Computed properties of CaSn2Sb2 (P-3m1)

This crystal was built from CaZn2P2 (P-3m1) by replacing P by Sb, then replacing Zn by Sn.

The geometry is from PBEsol (VASP, 450 eV cutoff) under symmetry constraints. Values from the machine-learned potential PET-OMAD-S follow a separate relaxation.

Computing times, on virtual CPUs of a shared server
Method | k-points | One run
PBEsol (VASP) | 10×10×5 | 2.1 min on 1 CPU
PET-OMAD-S | n/a | under 1 s on 1 CPU
One run is the wall time to compute the 5-atom cell from scratch, at fixed geometry with those k-points, plus any analysis of its bands, orbitals and charges, which differs between methods.

The cell's proportions changed by 35% as it relaxed. The density of states is a broadened average over interpolated bands, and can be 20% or more from the value at the Fermi level itself.

data_CaSn2Sb2
_symmetry_space_group_name_H-M 'P-3m1'
_symmetry_Int_Tables_number 164
_cell_length_a 5.255
_cell_length_b 5.255
_cell_length_c 6.471
_cell_angle_alpha 90
_cell_angle_beta 90
_cell_angle_gamma 120
loop_
_atom_site_label
_atom_site_fract_x
_atom_site_fract_y
_atom_site_fract_z
Sb1 0.6667 0.3333 0.2379
Ca1 0 0 0
Sn1 0.3333 0.6667 0.2994

At 0 K, local-orbital PBE in the program CP2K finds no imaginary vibration at the zone centre, though PET-OMAD-S finds almost no stiffness against one strain.

Method | Formation energy (eV/atom) | Volume per atom (Å³) | Density of states at E_F (states/eV per atom) | Highest phonon at Γ (cm⁻¹)
PBEsol | −0.259 | 30.95 | 0.58 | n/a
PET-OMAD-S | −0.278 | 30.56 | n/a | 116

It has no band gap in PBEsol. Local-orbital PBE in the program CP2K disagrees on the volume per atom, giving 33.37 Å³.